Trigonal Sc5TiN6 from first principles

The starting structure is that of ScN (Fm-3m), with 1/6 of the Sc replaced by Ti in one ordered arrangement.

PBEsol: plane-wave DFT (Quantum ESPRESSO), gave the structure
PET-OMat-S: machine-learned potential, relaxed for itself
PBE: plane-wave DFT (VASP), relaxed for itself

Computing times, on virtual CPUs of a shared server
Method | k-points | One run
PBEsol (Quantum ESPRESSO) | 12×12×2 | 2.3 min on 8 CPUs
PBE (VASP) | 12×12×2 | not given
r2SCAN (VASP) | 12×12×2 | not given
PET-OMat-S | n/a | under 1 s on 1 CPU
One run is the wall time to compute the 12-atom cell from scratch, at fixed geometry with those k-points, plus any analysis of its bands, orbitals and charges, which differs between methods.

The density of states is a broadened average over interpolated bands, and can be 20% or more from the value at the Fermi level itself.

The crystal is trigonal (P-3m1). Its primitive cell in POSCAR format:
Sc5TiN6
1.0
3.1185 0 0
-1.5592 2.7007 0
0 0 15.3343
N Sc Ti
6 5 1
Direct
0 0 0.2457
0.6667 0.3333 0.0761
0.3333 0.6667 0.9239
0 0 0.7543
0.6667 0.3333 0.5848
0.3333 0.6667 0.4152
0.6667 0.3333 0.3316
0.3333 0.6667 0.1635
0.6667 0.3333 0.8365
0.3333 0.6667 0.6684
0 0 0.5
0 0 0

At 0 K, PET-OMat-S finds no imaginary vibration in a supercell of 48 atoms.

Formation energy (eV/atom): PBEsol gives −2.087, PET-OMat-S gives −1.939, PBE gives −1.888
Volume per atom (Å³): PBEsol gives 10.76, PET-OMat-S gives 11.15, PBE gives 11.14
Bulk modulus (GPa): PET-OMat-S gives 202
Density of states within 0.4 eV of E_F (states/eV per atom): PBEsol gives 0.14, PBE gives 0.15

It has no band gap in PBEsol, and the states at the Fermi level are mainly Ti d and Sc d.